Relaxed structures: NbVCu2Ge4

In NbVCu2Ge4, every Nb atom was replaced by Ti, Zr or Mo. Each began in the structure of NbVCu2Ge4, and the atoms and the lattice relaxed within its symmetry.

TiVCu2Ge4 (P4mm), relaxed in r2SCAN:
{"group": "P4mm", "cell": {"a": 3.628, "c": 8.741}, "sites": [["Cu", "2c", 0, 0.5, 0.7224], ["Ge", "1a", 0, 0, 0.5344], ["Ge", "1b", 0.5, 0.5, 0.9125], ["Ge", "2c", 0, 0.5, 0.2305], ["Ti", "1a", 0, 0, 0.9954], ["V", "1b", 0.5, 0.5, 0.452]]}

MoVCu2Ge4 (P4mm), relaxed in r2SCAN:
{"group": "P4mm", "cell": {"a": 3.596, "c": 8.801}, "sites": [["Cu", "2c", 0, 0.5, 0.7203], ["Ge", "1a", 0, 0, 0.529], ["Ge", "1b", 0.5, 0.5, 0.9116], ["Ge", "2c", 0, 0.5, 0.2322], ["Mo", "1a", 0, 0, 0.0078], ["V", "1b", 0.5, 0.5, 0.4465]]}

ZrVCu2Ge4 (P4mm), held on the lattice of NbVCu2Ge4, relaxed in PBEsol:
{"group": "P4mm", "cell": {"a": 3.624, "c": 8.703}, "sites": [["Cu", "2c", 0, 0.5, 0.7156], ["Ge", "1a", 0, 0, 0.5321], ["Ge", "1b", 0.5, 0.5, 0.9012], ["Ge", "2c", 0, 0.5, 0.241], ["V", "1b", 0.5, 0.5, 0.459], ["Zr", "1a", 0, 0, 0.9946]]}

ZrVCu2Ge4 (P4mm), held on the lattice of NbVCu2Ge4, relaxed in r2SCAN:
{"group": "P4mm", "cell": {"a": 3.637, "c": 8.795}, "sites": [["Cu", "2c", 0, 0.5, 0.7149], ["Ge", "1a", 0, 0, 0.5336], ["Ge", "1b", 0.5, 0.5, 0.8982], ["Ge", "2c", 0, 0.5, 0.242], ["V", "1b", 0.5, 0.5, 0.4589], ["Zr", "1a", 0, 0, 0.9954]]}
